Relaxed structures: CsRbTeSe

In CsRbTeSe, every Cs atom was replaced by Na or K. Each began in the structure of CsRbTeSe, and the atoms and the lattice relaxed within its symmetry.

CsRbTeSe (P3m1), relaxed in PBEsol (VASP):
{"group": "P3m1", "cell": {"a": 5.696, "c": 6.239}, "sites": [["Cs", "1b", "1/3", "2/3", 0.0042], ["Rb", "1c", "2/3", "1/3", 0.4559], ["Se", "1a", 0, 0, 0.2697], ["Te", "1a", 0, 0, 0.6882]]}

CsRbTeSe (P3m1), relaxed in WC (Quantum ESPRESSO):
{"group": "P3m1", "cell": {"a": 5.708, "c": 6.206}, "sites": [["Cs", "1b", "1/3", "2/3", 0.0045], ["Rb", "1c", "2/3", "1/3", 0.4561], ["Se", "1a", 0, 0, 0.2672], ["Te", "1a", 0, 0, 0.6901]]}

CsRbTeSe (P3m1), relaxed in N12-SX (VASP):
{"group": "P3m1", "cell": {"a": 5.746, "c": 6.591}, "sites": [["Cs", "1b", "1/3", "2/3", 0.0004], ["Rb", "1c", "2/3", "1/3", 0.4579], ["Se", "1a", 0, 0, 0.2828], ["Te", "1a", 0, 0, 0.6769]]}

NaRbTeSe (P3m1), unstable to distortion according to a learned potential, relaxed in PBEsol (VASP):
{"group": "P3m1", "cell": {"a": 5.354, "c": 5.878}, "sites": [["Na", "1b", "1/3", "2/3", 0.963], ["Rb", "1c", "2/3", "1/3", 0.4497], ["Se", "1a", 0, 0, 0.2781], ["Te", "1a", 0, 0, 0.7272]]}

NaRbTeSe (P3m1), unstable to distortion according to a learned potential, relaxed in r2SCAN (VASP):
{"group": "P3m1", "cell": {"a": 5.434, "c": 6.004}, "sites": [["Na", "1b", "1/3", "2/3", 0.9485], ["Rb", "1c", "2/3", "1/3", 0.4508], ["Se", "1a", 0, 0, 0.2901], ["Te", "1a", 0, 0, 0.7287]]}

NaRbTeSe (P3m1), unstable to distortion according to a learned potential, relaxed in WC (Quantum ESPRESSO):
{"group": "P3m1", "cell": {"a": 5.366, "c": 5.888}, "sites": [["Na", "1b", "1/3", "2/3", 0.9631], ["Rb", "1c", "2/3", "1/3", 0.4495], ["Se", "1a", 0, 0, 0.2776], ["Te", "1a", 0, 0, 0.7278]]}

NaRbTeSe (P3m1), unstable to distortion according to a learned potential, relaxed in N12-SX (VASP):
{"group": "P3m1", "cell": {"a": 5.425, "c": 5.967}, "sites": [["Na", "1b", "1/3", "2/3", 0.9475], ["Rb", "1c", "2/3", "1/3", 0.4508], ["Se", "1a", 0, 0, 0.29], ["Te", "1a", 0, 0, 0.7298]]}

KRbTeSe (P3m1), unstable to distortion according to a learned potential, relaxed in PBEsol (VASP):
{"group": "P3m1", "cell": {"a": 5.509, "c": 6.001}, "sites": [["K", "1b", "1/3", "2/3", 0.9952], ["Rb", "1c", "2/3", "1/3", 0.4519], ["Se", "1a", 0, 0, 0.2663], ["Te", "1a", 0, 0, 0.7045]]}

KRbTeSe (P3m1), unstable to distortion according to a learned potential, relaxed in r2SCAN (VASP):
{"group": "P3m1", "cell": {"a": 5.573, "c": 6.157}, "sites": [["K", "1b", "1/3", "2/3", 0.9946], ["Rb", "1c", "2/3", "1/3", 0.4515], ["Se", "1a", 0, 0, 0.2724], ["Te", "1a", 0, 0, 0.6996]]}

KRbTeSe (P3m1), unstable to distortion according to a learned potential, relaxed in WC (Quantum ESPRESSO):
{"group": "P3m1", "cell": {"a": 5.52, "c": 6.001}, "sites": [["K", "1b", "1/3", "2/3", 0.995], ["Rb", "1c", "2/3", "1/3", 0.452], ["Se", "1a", 0, 0, 0.2654], ["Te", "1a", 0, 0, 0.7056]]}

KRbTeSe (P3m1), unstable to distortion according to a learned potential, relaxed in N12-SX (VASP):
{"group": "P3m1", "cell": {"a": 5.563, "c": 6.151}, "sites": [["K", "1b", "1/3", "2/3", 0.9933], ["Rb", "1c", "2/3", "1/3", 0.4528], ["Se", "1a", 0, 0, 0.2732], ["Te", "1a", 0, 0, 0.6987]]}
